Relaxed structures from a DFT study of La on Ta's site in Ta3N5 (Cmcm)

They can include metastable forms and reference structures, such as a clean host or a free molecule. Learned potentials proposed many of the starting structures, and made any amorphous part.

A periodic cell (LaN50Ta29, charge +3, atomic moments summing to 0.7 μB), relaxed in r2SCAN:
80
Lattice="0 -10.2616 0 0 0 10.2984 -9.6807 -5.1308 0" pbc="T T T"
Ta -7.735 -11.624 0.628
Ta -3.865 -11.617 0.6
Ta -9.611 -6.493 0.578
Ta -5.735 -6.458 0.603
N -7.677 -7.073 0.735
Ta -1.903 -6.542 0.663
N -1.902 -1.976 0.72
N -9.654 -12.258 0.753
N -5.807 -12.213 0.751
N -3.833 -7.117 0.767
N -9.649 -14.928 1.143
N -7.653 -9.763 1.216
N -3.871 -9.768 1.217
N -2.051 -4.681 1.223
N -5.822 -4.636 1.212
N -9.652 -7.635 2.412
Ta -7.606 -8.275 2.536
Ta -5.836 -3.099 2.544
Ta -2.038 -3.147 2.486
N -3.882 -2.431 2.513
N -7.772 -12.708 2.582
Ta -3.81 -8.275 2.618
N -5.726 -7.561 2.597
N -1.893 -7.571 2.562
Ta -9.672 -13.479 2.685
N -0.04 -9.944 3.875
N -7.738 -9.723 3.93
N -5.649 -4.62 3.911
N -1.773 -4.614 3.88
N -3.713 -9.767 3.964
Ta -0.019 -1.56 4.096
N -5.807 -12.195 4.286
N -7.713 -6.998 4.317
N -1.967 -2.027 4.325
N -0.008 -7.196 4.436
Ta -1.844 -6.409 4.41
Ta -7.79 -11.625 4.541
Ta -3.908 -11.622 4.495
N -3.775 -7.142 4.488
Ta -5.753 -6.452 4.501
Ta -7.809 -8.805 5.728
Ta -5.688 -3.697 5.74
Ta -4.078 -8.915 5.818
Ta -1.889 -3.707 5.776
N -7.492 -13.171 5.926
N -5.884 -8.258 5.902
N -3.785 -3.123 5.888
N -0.005 -2.798 5.889
La -9.071 -14.664 6.176
N -4.315 -10.781 6.314
N -1.871 -5.675 6.283
N -5.983 -5.548 6.347
N -7.928 -10.618 6.374
N -1.935 -9.508 6.459
N -1.688 -10.603 6.838
N -3.779 -7.766 7.566
N -9.632 -12.825 7.739
Ta -3.866 -12.231 7.716
Ta -7.686 -12.116 7.721
N -7.732 -7.751 7.745
Ta -5.77 -7.075 7.729
N -5.736 -12.916 7.77
Ta -1.829 -6.973 7.812
N -1.939 -2.912 7.757
Ta -0.013 -2.14 7.912
N -9.582 -5.573 8.891
N -3.757 -10.72 9.049
N -7.663 -10.68 9.099
N -5.71 -5.579 9.059
N -1.841 -5.6 9.104
N -7.718 -13.375 9.497
N -5.725 -8.26 9.471
N -1.907 -8.273 9.525
N -9.647 -8.31 9.559
N -3.868 -3.125 9.566
Ta -9.64 -13.939 9.698
Ta -3.807 -8.877 9.698
Ta -7.628 -8.846 9.679
Ta -5.801 -3.715 9.663
Ta -1.995 -3.729 9.704

A periodic cell (LaN50Ta29, charge +3, atomic moments summing to 0.7 μB), relaxed in r2SCAN:
80
Lattice="0 -10.2616 0 0 0 10.2984 -9.6807 -5.1308 0" pbc="T T T"
Ta -7.744 -11.638 0.632
Ta -3.873 -11.613 0.592
Ta -9.633 -6.491 0.605
Ta -5.755 -6.464 0.603
N -5.812 -12.219 0.741
N -7.694 -7.084 0.726
Ta -1.908 -6.558 0.658
N -1.917 -1.983 0.702
N -9.66 -12.273 0.756
N -3.848 -7.115 0.756
N -9.677 -14.944 1.182
N -7.665 -9.77 1.226
N -3.89 -9.764 1.203
N -2.052 -4.688 1.22
N -5.83 -4.639 1.203
N -9.663 -7.612 2.428
Ta -7.63 -8.267 2.541
Ta -5.826 -3.108 2.533
Ta -2.041 -3.133 2.474
N -3.882 -2.413 2.503
N -7.757 -12.729 2.579
Ta -3.827 -8.269 2.599
N -1.911 -7.602 2.561
N -5.751 -7.532 2.592
Ta -9.657 -13.491 2.744
N -3.773 -9.764 3.934
N -7.703 -9.716 3.937
N -5.603 -4.626 3.894
N -1.842 -4.59 3.881
N -9.62 -15.021 4.015
Ta -0.036 -1.514 4.124
N -5.796 -12.22 4.308
N -7.73 -7 4.333
N -0.009 -7.048 4.324
N -1.973 -2.008 4.314
Ta -1.865 -6.387 4.395
Ta -7.795 -11.619 4.538
Ta -3.897 -11.608 4.499
N -3.796 -7.142 4.485
Ta -5.761 -6.45 4.495
Ta -7.814 -8.793 5.729
Ta -5.685 -3.663 5.697
Ta -4.078 -8.892 5.788
Ta -1.893 -3.693 5.767
N -7.548 -13.215 5.9
N -5.894 -8.24 5.912
N -3.786 -3.128 5.895
N -0.014 -2.79 5.895
N -4.229 -10.768 6.319
N -1.848 -5.669 6.276
N -6.083 -5.522 6.331
N -7.936 -10.622 6.369
N -1.947 -9.24 6.356
La -8.696 -4.742 6.422
N -1.483 -10.31 6.564
N -3.794 -7.746 7.573
N -5.767 -12.913 7.746
Ta -3.896 -12.234 7.716
Ta -7.733 -12.125 7.699
N -7.745 -7.734 7.747
Ta -5.773 -7.081 7.739
N -9.621 -12.883 7.769
Ta -1.817 -7.011 7.781
N -1.961 -2.836 7.752
Ta -0.042 -2.194 7.967
N -9.63 -5.608 8.912
N -3.766 -10.72 9.041
N -5.741 -5.579 9.049
N -7.677 -10.698 9.102
N -1.856 -5.619 9.085
N -7.732 -13.399 9.503
N -5.738 -8.264 9.461
N -1.917 -8.275 9.527
N -9.665 -8.371 9.575
N -3.886 -3.138 9.556
Ta -9.659 -13.941 9.715
Ta -7.636 -8.87 9.69
Ta -3.817 -8.88 9.682
Ta -2.026 -3.768 9.705
Ta -5.82 -3.715 9.655

A periodic cell (LaN100Ta59, charge -2), relaxed in r2SCAN:
160
Lattice="5.8084 -5.1308 10.2984 5.8084 -5.1308 -10.2984 13.553 5.1308 0" pbc="T T T"
Ta 15.49 -1.367 -9.683
N 13.549 -1.96 -9.543
N 5.803 -4.657 -9.142
Ta 9.678 -3.109 -7.711
Ta 13.547 -3.11 -7.722
N 11.625 -2.423 -7.73
N 15.476 -2.431 -7.744
N 5.809 -4.791 -6.57
N 9.68 -4.642 -6.361
N 13.546 -4.645 -6.373
N 15.482 0.486 -6.375
Ta 19.356 -1.441 -5.974
N 17.412 -2.053 -5.948
N 13.568 -1.962 -5.913
N 21.301 -2.043 -5.943
N 9.703 -1.946 -5.939
Ta 9.658 -6.505 -5.759
Ta 11.629 -1.365 -5.772
Ta 15.507 -1.374 -5.765
Ta 7.735 -1.395 -5.732
Ta 17.434 -3.816 -4.554
Ta 13.569 -3.759 -4.532
Ta 9.714 -3.735 -4.524
Ta 15.462 1.39 -4.537
N 11.639 -3.144 -4.386
N 15.479 -3.149 -4.393
N 13.539 1.986 -4.396
La 5.811 -3.921 -4.27
N 19.364 -3.526 -4.315
N 3.716 -2.995 -4.325
N 7.903 -2.991 -4.322
N 19.309 -0.967 -4.101
N 9.625 -5.606 -3.924
N 13.551 -5.611 -3.926
N 11.633 -0.482 -3.924
N 15.543 -0.48 -3.928
N 7.752 -0.429 -3.896
N 11.614 -7.821 -2.59
Ta 9.675 -7.154 -2.588
Ta 13.55 -7.146 -2.577
N 17.409 -2.769 -2.569
N 21.314 -2.754 -2.576
N 13.569 -2.718 -2.564
Ta 19.364 -2.118 -2.603
Ta 11.641 -2.017 -2.56
Ta 15.503 -2.032 -2.589
N 11.607 2.389 -2.573
Ta 13.535 3.114 -2.574
N 9.739 -2.692 -2.512
Ta 3.825 -1.936 -2.534
Ta 7.8 -1.935 -2.53
N 15.432 2.438 -2.521
N 5.809 -2.404 -2.367
N 19.37 -0.455 -1.32
N 9.689 -5.62 -1.228
N 13.551 -5.621 -1.224
N 17.431 -5.625 -1.229
N 21.296 -5.619 -1.235
N 11.634 -0.497 -1.226
N 15.478 -0.495 -1.241
N 3.78 -0.443 -1.185
N 7.835 -0.442 -1.182
N 9.683 -8.289 -0.766
N 13.543 -8.279 -0.76
N 3.85 -3.163 -0.751
N 15.492 -3.165 -0.754
N 9.678 1.978 -0.755
N 7.767 -3.158 -0.745
N 11.64 -3.172 -0.735
N 19.365 -3.199 -0.709
N 13.528 1.955 -0.748
Ta 11.61 -8.896 -0.63
Ta 9.693 -3.771 -0.622
Ta 13.564 -3.777 -0.613
Ta 17.428 -3.775 -0.631
Ta 21.303 -3.77 -0.628
Ta 5.809 -3.724 -0.637
Ta 7.747 1.401 -0.601
Ta 11.606 1.355 -0.624
Ta 15.477 1.36 -0.639
Ta 9.69 -6.511 0.622
Ta 13.533 -6.513 0.633
Ta 17.419 -6.502 0.62
Ta 3.859 -1.36 0.635
Ta 7.755 -1.362 0.637
Ta 11.619 -1.401 0.618
Ta 15.491 -1.391 0.601
Ta 19.366 -1.366 0.57
Ta 13.544 3.745 0.588
N 5.808 -1.95 0.748
N 17.43 -1.97 0.739
N 21.298 -1.966 0.744
N 11.614 -7.108 0.76
N 15.483 -7.1 0.768
N 9.685 -1.979 0.77
N 13.557 -1.977 0.771
N 11.607 3.151 0.756
N 15.481 3.155 0.757
N 9.685 -4.663 1.229
N 13.561 -4.66 1.229
N 17.41 -4.658 1.227
N 21.313 -4.654 1.225
N 5.805 -4.646 1.197
N 3.882 0.487 1.248
N 7.73 0.492 1.244
N 11.569 0.453 1.209
N 15.505 0.456 1.205
N 19.357 -2.411 2.532
Ta 11.581 1.967 2.55
Ta 15.505 1.965 2.544
N 13.546 2.558 2.483
Ta 11.61 -8.289 2.609
N 9.672 -7.58 2.572
N 13.554 -7.577 2.58
Ta 5.803 -3.118 2.555
Ta 9.673 -3.138 2.576
Ta 13.556 -3.131 2.583
Ta 17.434 -3.116 2.554
Ta 21.291 -3.111 2.562
N 11.614 -2.464 2.572
N 15.498 -2.452 2.563
N 3.876 -2.437 2.554
N 7.737 -2.434 2.566
N 9.666 -4.652 3.929
N 17.447 -4.651 3.914
N 5.8 -4.641 3.907
N 13.553 -4.649 3.93
N 11.585 0.435 3.902
N 15.523 0.437 3.901
N 11.614 -7.083 4.342
N 21.273 -1.954 4.345
N 5.793 -1.955 4.369
N 9.66 -1.967 4.366
N 13.553 -1.958 4.373
N 17.436 -1.991 4.365
Ta 7.729 -1.366 4.529
Ta 11.597 -1.403 4.522
Ta 15.506 -1.404 4.52
Ta 19.357 -1.361 4.513
Ta 9.682 -6.528 4.563
Ta 9.665 -3.754 5.747
Ta 13.55 -3.755 5.749
Ta 15.485 1.317 5.744
Ta 5.798 -3.757 5.756
Ta 17.426 -3.77 5.759
N 11.608 -3.169 5.905
N 15.492 -3.175 5.9
N 3.885 -3.144 5.902
N 7.732 -3.147 5.899
N 9.658 -5.562 6.398
N 11.504 -0.526 6.365
N 15.611 -0.528 6.361
N 19.348 -0.478 6.357
N 9.667 -2.703 7.731
N 13.551 -2.683 7.727
Ta 11.603 -2.029 7.716
Ta 15.495 -2.027 7.715
N 19.343 -0.49 9.043
N 11.609 -3.165 9.542
Ta 9.666 -3.733 9.704

A periodic cell (LaN100Ta59), relaxed in r2SCAN:
160
Lattice="5.8084 -5.1308 10.2984 5.8084 -5.1308 -10.2984 13.553 5.1308 0" pbc="T T T"
Ta 15.477 -1.368 -9.689
N 13.538 -1.958 -9.551
N 5.814 -4.662 -9.143
N 15.455 -2.448 -7.765
Ta 9.671 -3.099 -7.717
Ta 13.527 -3.11 -7.73
N 11.613 -2.407 -7.73
N 5.804 -4.738 -6.531
N 9.698 -4.635 -6.378
N 13.544 -4.64 -6.38
N 15.458 0.498 -6.381
Ta 19.356 -1.443 -6.238
N 17.402 -1.987 -6.027
N 21.316 -1.987 -6.027
N 9.692 -1.961 -5.92
N 13.562 -1.962 -5.914
Ta 9.666 -6.476 -5.788
Ta 11.617 -1.359 -5.771
Ta 15.495 -1.347 -5.791
Ta 7.713 -1.411 -5.721
Ta 17.391 -3.743 -4.567
Ta 13.555 -3.753 -4.54
Ta 9.698 -3.734 -4.518
Ta 15.474 1.393 -4.525
N 15.514 -3.165 -4.411
N 11.64 -3.145 -4.394
N 19.363 -2.925 -4.411
N 13.534 1.989 -4.399
N 3.772 -3.064 -4.33
N 7.847 -3.063 -4.325
La 5.813 -4.167 -4.165
N 19.361 -1.428 -4.213
N 9.611 -5.617 -3.941
N 13.554 -5.603 -3.932
N 11.618 -0.472 -3.928
N 15.56 -0.488 -3.944
N 7.743 -0.441 -3.901
N 11.598 -7.811 -2.61
Ta 9.669 -7.14 -2.565
Ta 13.551 -7.138 -2.583
N 13.583 -2.711 -2.585
Ta 3.851 -1.962 -2.568
Ta 7.784 -1.962 -2.563
Ta 11.642 -2.011 -2.575
Ta 15.508 -2.019 -2.57
N 11.592 2.43 -2.584
Ta 13.534 3.114 -2.589
N 17.42 -2.769 -2.536
N 21.306 -2.765 -2.539
N 9.734 -2.692 -2.538
N 15.445 2.44 -2.545
N 5.814 -2.493 -2.408
Ta 19.365 -2.111 -2.325
N 19.365 -0.428 -1.353
N 9.674 -5.617 -1.229
N 13.545 -5.614 -1.23
N 17.403 -5.612 -1.223
N 21.307 -5.607 -1.233
N 7.814 -0.454 -1.195
N 11.643 -0.492 -1.24
N 15.481 -0.495 -1.248
N 3.818 -0.448 -1.205
N 9.698 -8.284 -0.752
N 13.546 -8.275 -0.778
N 3.856 -3.168 -0.764
N 7.773 -3.162 -0.754
N 11.636 -3.161 -0.754
N 9.668 1.983 -0.775
N 13.531 1.956 -0.774
N 15.477 -3.158 -0.743
Ta 11.598 1.361 -0.651
Ta 15.485 1.367 -0.657
Ta 11.626 -8.89 -0.623
Ta 9.691 -3.762 -0.622
Ta 13.549 -3.776 -0.616
Ta 17.381 -3.785 -0.596
Ta 21.352 -3.778 -0.597
Ta 5.813 -3.671 -0.604
N 19.364 -3.22 -0.634
Ta 7.739 1.392 -0.614
Ta 13.543 3.749 0.536
Ta 9.696 -6.497 0.635
Ta 13.538 -6.507 0.626
Ta 17.411 -6.504 0.627
Ta 7.771 -1.355 0.623
Ta 11.619 -1.396 0.605
Ta 15.481 -1.387 0.608
Ta 3.867 -1.344 0.608
N 5.822 -1.968 0.734
Ta 19.362 -1.373 0.687
N 11.599 3.158 0.731
N 15.492 3.167 0.73
N 11.618 -7.104 0.756
N 15.479 -7.104 0.757
N 9.691 -1.983 0.764
N 13.552 -1.972 0.771
N 17.422 -1.962 0.755
N 21.302 -1.957 0.756
N 9.706 -4.65 1.229
N 13.553 -4.653 1.224
N 17.381 -4.658 1.247
N 21.337 -4.659 1.242
N 5.818 -4.646 1.2
N 3.883 0.492 1.234
N 7.722 0.493 1.234
N 11.541 0.459 1.187
N 15.524 0.463 1.189
N 13.549 2.534 2.404
N 3.904 -2.451 2.529
N 19.354 -2.394 2.536
Ta 11.535 1.969 2.504
Ta 15.563 1.972 2.503
Ta 11.619 -8.258 2.605
N 9.679 -7.566 2.57
N 13.555 -7.562 2.574
Ta 5.827 -3.117 2.578
Ta 9.686 -3.133 2.59
Ta 13.545 -3.135 2.585
Ta 17.403 -3.109 2.572
Ta 21.313 -3.102 2.573
N 7.752 -2.427 2.573
N 11.617 -2.439 2.578
N 15.484 -2.432 2.571
N 9.677 -4.653 3.935
N 13.545 -4.655 3.935
N 5.811 -4.64 3.91
N 17.429 -4.636 3.921
N 11.601 0.481 3.91
N 15.511 0.481 3.909
N 11.615 -7.109 4.359
N 5.799 -1.959 4.375
N 13.551 -1.953 4.372
N 17.421 -1.957 4.375
N 21.283 -1.963 4.363
N 9.68 -1.946 4.383
Ta 7.743 -1.358 4.524
Ta 11.62 -1.368 4.527
Ta 15.48 -1.367 4.526
Ta 19.36 -1.36 4.532
Ta 9.71 -6.542 4.576
Ta 9.679 -3.75 5.747
Ta 13.548 -3.752 5.746
Ta 15.529 1.388 5.732
Ta 17.415 -3.755 5.761
Ta 5.812 -3.748 5.759
N 3.849 -3.165 5.887
N 7.738 -3.154 5.897
N 11.613 -3.134 5.903
N 15.483 -3.14 5.9
N 9.688 -5.573 6.392
N 15.413 -0.45 6.366
N 19.354 -0.468 6.356
N 11.691 -0.448 6.37
N 9.675 -2.668 7.719
N 13.544 -2.679 7.723
Ta 11.616 -2.004 7.717
Ta 15.468 -2.005 7.715
N 19.347 -0.476 9.02
N 11.609 -3.15 9.527
Ta 9.673 -3.732 9.685

A periodic cell (LaN100Ta59, charge +2), relaxed in r2SCAN:
160
Lattice="5.8084 -5.1308 10.2984 5.8084 -5.1308 -10.2984 13.553 5.1308 0" pbc="T T T"
Ta 15.473 -1.354 -9.695
N 13.532 -1.944 -9.549
N 5.804 -4.657 -9.114
N 15.435 -2.451 -7.769
Ta 9.648 -3.091 -7.686
Ta 13.495 -3.121 -7.74
N 11.585 -2.417 -7.741
N 5.734 -4.817 -6.438
N 13.564 -4.656 -6.372
N 9.735 -4.618 -6.357
N 15.618 0.482 -6.344
Ta 19.299 -1.571 -6.178
N 13.508 -1.996 -5.962
N 17.357 -1.985 -5.984
N 21.294 -1.906 -5.968
N 9.675 -1.923 -5.928
Ta 9.665 -6.461 -5.753
N 5.752 -2.075 -5.819
Ta 15.407 -1.385 -5.781
Ta 11.597 -1.335 -5.774
Ta 7.677 -1.394 -5.722
Ta 13.572 -3.758 -4.524
Ta 9.745 -3.703 -4.514
Ta 17.429 -3.722 -4.543
Ta 15.334 1.305 -4.484
N 11.658 -3.122 -4.388
N 15.515 -3.141 -4.422
N 19.331 -2.849 -4.412
N 13.488 1.991 -4.377
N 7.918 -2.99 -4.326
La 6.109 -4.275 -4.129
N 14.963 -0.542 -4.004
N 9.556 -5.574 -3.922
N 13.566 -5.608 -3.918
N 11.584 -0.454 -3.931
N 7.726 -0.412 -3.902
N 17.246 0.606 -3.739
N 17.522 -0.519 -3.366
N 15.566 2.481 -2.679
N 11.593 -7.792 -2.6
Ta 9.652 -7.123 -2.569
Ta 13.538 -7.138 -2.573
N 13.594 -2.728 -2.567
N 21.242 -2.649 -2.561
Ta 11.671 -1.979 -2.569
Ta 15.532 -1.976 -2.605
Ta 7.807 -1.906 -2.556
N 11.603 2.498 -2.568
Ta 13.559 3.146 -2.592
N 17.396 -2.956 -2.53
N 9.751 -2.648 -2.524
N 5.811 -2.509 -2.493
Ta 19.268 -2.097 -2.41
Ta 3.919 -1.824 -2.432
N 19.431 -0.421 -1.356
N 15.564 -0.468 -1.253
N 9.7 -5.591 -1.229
N 13.535 -5.613 -1.211
N 17.357 -5.621 -1.203
N 21.298 -5.57 -1.222
N 11.69 -0.453 -1.243
N 3.87 -0.425 -1.17
N 7.811 -0.425 -1.196
N 9.671 -8.272 -0.778
N 13.534 -8.272 -0.767
N 7.766 -3.137 -0.772
N 9.676 2.008 -0.776
N 13.581 1.985 -0.813
N 3.878 -3.144 -0.732
N 11.646 -3.132 -0.742
N 15.48 -3.116 -0.733
N 19.337 -3.146 -0.726
Ta 11.616 1.404 -0.663
Ta 11.616 -8.857 -0.599
Ta 13.557 -3.758 -0.626
Ta 17.357 -3.783 -0.595
Ta 5.832 -3.689 -0.594
Ta 9.702 -3.729 -0.634
Ta 21.322 -3.737 -0.588
Ta 7.735 1.427 -0.617
Ta 15.523 1.378 -0.645
Ta 13.548 3.775 0.531
Ta 9.695 -6.47 0.611
Ta 13.501 -6.481 0.644
Ta 11.641 -1.369 0.595
Ta 15.5 -1.381 0.612
Ta 7.759 -1.336 0.618
Ta 17.403 -6.483 0.651
Ta 19.386 -1.361 0.668
Ta 3.872 -1.348 0.691
N 11.61 3.18 0.738
N 11.598 -7.113 0.776
N 15.449 -7.103 0.773
N 5.824 -1.958 0.758
N 17.446 -1.958 0.774
N 21.309 -1.954 0.765
N 9.693 -1.949 0.751
N 13.569 -1.943 0.774
N 15.491 3.187 0.76
N 5.815 -4.636 1.2
N 9.694 -4.625 1.224
N 13.549 -4.634 1.234
N 21.277 -4.634 1.24
N 7.703 0.5 1.227
N 11.544 0.488 1.177
N 15.519 0.493 1.188
N 17.407 -4.649 1.271
N 3.848 0.5 1.255
Ta 9.701 -3.077 2.544
Ta 11.487 1.958 2.509
Ta 15.566 1.978 2.522
N 13.536 2.577 2.457
N 9.685 -7.561 2.565
N 13.503 -7.578 2.619
Ta 5.851 -3.105 2.593
Ta 13.547 -3.108 2.586
Ta 17.422 -3.079 2.588
Ta 21.333 -3.131 2.612
N 3.897 -2.436 2.56
N 7.756 -2.408 2.578
N 11.624 -2.409 2.567
N 15.496 -2.404 2.58
N 19.398 -2.378 2.574
Ta 11.598 -8.346 2.676
N 5.866 -4.637 3.915
N 9.726 -4.615 3.891
N 13.507 -4.638 3.935
N 17.421 -4.607 3.933
N 11.573 0.477 3.905
N 15.489 0.532 3.93
Ta 9.717 -6.424 4.398
N 5.798 -1.958 4.393
N 9.68 -2.019 4.423
N 13.552 -1.93 4.378
N 17.437 -1.91 4.388
N 21.365 -2.034 4.487
Ta 7.748 -1.361 4.537
Ta 11.619 -1.352 4.539
Ta 19.388 -1.352 4.532
Ta 15.484 -1.324 4.538
Ta 13.539 -3.73 5.743
Ta 9.679 -3.759 5.799
Ta 5.8 -3.732 5.775
Ta 17.377 -3.74 5.771
Ta 15.459 1.452 5.768
N 7.737 -3.172 5.917
N 11.605 -3.157 5.92
N 3.834 -3.134 5.91
N 15.472 -3.091 5.91
N 9.683 -5.711 6.293
N 11.675 -0.457 6.367
N 19.347 -0.459 6.357
N 15.406 -0.402 6.374
N 9.668 -2.721 7.72
N 13.538 -2.649 7.737
Ta 11.612 -1.994 7.723
Ta 15.47 -1.96 7.719
N 19.37 -0.452 9.034
N 11.598 -3.149 9.542
Ta 9.669 -3.669 9.745

A periodic cell (LaN100Ta59, charge +4), relaxed in r2SCAN:
160
Lattice="5.8084 -5.1308 10.2984 5.8084 -5.1308 -10.2984 13.553 5.1308 0" pbc="T T T"
Ta 15.482 -1.378 -9.699
N 13.544 -1.956 -9.562
N 5.78 -4.682 -9.066
N 15.449 -2.45 -7.766
N 11.612 -2.402 -7.755
Ta 9.679 -3.113 -7.724
Ta 13.513 -3.13 -7.747
Ta 5.823 -3.245 -7.534
N 13.566 -4.66 -6.382
N 9.846 -4.632 -6.389
N 15.517 0.481 -6.361
N 5.869 -4.762 -6.224
Ta 19.292 -1.527 -6.151
N 13.527 -1.98 -5.953
N 17.356 -1.948 -5.968
N 9.702 -1.951 -5.944
N 21.295 -1.881 -5.938
Ta 9.691 -6.476 -5.781
Ta 7.678 -1.38 -5.76
Ta 15.422 -1.37 -5.785
Ta 11.62 -1.322 -5.796
Ta 9.816 -3.648 -4.607
Ta 13.575 -3.776 -4.545
Ta 17.413 -3.702 -4.548
Ta 15.226 1.389 -4.507
N 15.49 -3.157 -4.401
N 11.684 -3.098 -4.39
N 7.913 -3.02 -4.387
N 19.336 -2.835 -4.392
N 13.445 1.946 -4.406
N 9.429 -5.533 -3.95
N 13.554 -5.619 -3.924
N 11.549 -0.453 -3.944
N 15.214 -0.514 -3.938
N 7.675 -0.425 -3.929
N 17.383 0.619 -3.923
La 6.988 -4.89 -3.827
N 18.046 -0.246 -3.663
N 15.581 2.454 -2.742
N 11.611 -7.814 -2.595
Ta 13.543 -7.142 -2.57
N 13.541 -2.757 -2.561
N 5.803 -2.659 -2.564
N 9.719 -2.631 -2.554
N 21.277 -2.619 -2.563
Ta 11.618 -1.973 -2.562
Ta 15.404 -2.038 -2.558
Ta 7.74 -1.914 -2.601
N 11.61 2.506 -2.59
Ta 13.544 3.17 -2.563
Ta 9.687 -7.133 -2.55
N 17.346 -2.748 -2.538
Ta 3.96 -1.854 -2.474
Ta 19.277 -2.226 -2.307
N 19.403 -0.495 -1.377
N 9.696 -5.6 -1.24
N 13.522 -5.633 -1.202
N 17.334 -5.604 -1.218
N 21.323 -5.579 -1.227
N 11.679 -0.454 -1.244
N 15.53 -0.486 -1.246
N 3.951 -0.449 -1.205
N 7.749 -0.441 -1.222
N 9.696 -8.277 -0.783
N 13.543 -8.293 -0.758
N 3.864 -3.159 -0.768
N 7.741 -3.176 -0.825
N 9.678 1.996 -0.796
N 13.586 1.982 -0.827
N 19.341 -3.262 -0.696
N 11.616 -3.131 -0.745
N 15.436 -3.149 -0.714
Ta 11.617 1.401 -0.667
Ta 13.512 -3.789 -0.601
Ta 17.309 -3.799 -0.559
Ta 21.365 -3.764 -0.56
Ta 5.809 -3.718 -0.639
Ta 9.682 -3.732 -0.648
Ta 7.733 1.416 -0.637
Ta 15.517 1.356 -0.642
Ta 11.634 -8.863 -0.548
Ta 9.703 -6.481 0.625
Ta 17.411 -6.504 0.639
Ta 11.623 -1.371 0.597
Ta 15.478 -1.378 0.622
Ta 7.74 -1.34 0.593
Ta 13.553 3.763 0.555
Ta 13.501 -6.505 0.657
N 5.815 -2.009 0.723
N 9.666 -1.953 0.725
Ta 3.873 -1.366 0.657
Ta 19.378 -1.379 0.711
N 11.615 3.159 0.727
N 15.498 3.177 0.748
N 11.602 -7.128 0.794
N 15.462 -7.121 0.76
N 13.548 -1.951 0.772
N 17.43 -1.959 0.758
N 21.309 -1.967 0.754
N 5.811 -4.658 1.184
N 13.511 -4.65 1.244
N 21.32 -4.655 1.237
N 9.694 -4.625 1.209
N 3.849 0.479 1.227
N 7.705 0.49 1.211
N 11.549 0.489 1.18
N 15.508 0.499 1.193
N 17.381 -4.648 1.258
Ta 9.683 -3.07 2.527
Ta 11.503 1.957 2.503
Ta 15.555 1.994 2.527
N 13.539 2.611 2.467
N 9.677 -7.61 2.566
N 13.536 -7.629 2.61
Ta 5.849 -3.112 2.571
Ta 13.531 -3.1 2.582
Ta 17.398 -3.069 2.584
Ta 21.333 -3.144 2.607
N 3.895 -2.42 2.565
N 7.742 -2.4 2.564
N 11.604 -2.392 2.562
N 15.479 -2.393 2.578
N 19.382 -2.377 2.566
N 5.861 -4.638 3.899
N 9.664 -4.593 3.877
N 13.565 -4.624 3.93
N 17.398 -4.598 3.919
N 11.566 0.504 3.922
N 15.487 0.549 3.929
N 11.578 -7.031 4.335
Ta 9.711 -6.399 4.36
N 5.809 -1.984 4.39
N 9.676 -2.017 4.416
N 13.535 -1.923 4.371
N 17.418 -1.904 4.379
N 21.348 -2.046 4.491
Ta 7.751 -1.373 4.53
Ta 11.608 -1.342 4.54
Ta 15.466 -1.31 4.533
Ta 19.362 -1.329 4.508
Ta 13.521 -3.726 5.737
Ta 9.673 -3.76 5.794
Ta 5.808 -3.732 5.78
Ta 17.315 -3.748 5.761
Ta 15.469 1.461 5.764
N 7.74 -3.179 5.914
N 3.849 -3.102 5.903
N 11.597 -3.131 5.91
N 15.444 -3.08 5.903
N 9.703 -5.725 6.265
N 19.33 -0.475 6.339
N 11.676 -0.427 6.374
N 15.403 -0.392 6.37
N 9.669 -2.727 7.716
N 13.533 -2.643 7.729
Ta 11.61 -1.981 7.716
Ta 15.463 -1.953 7.716
N 19.388 -0.455 9.046
N 11.605 -3.127 9.534
Ta 9.68 -3.689 9.717
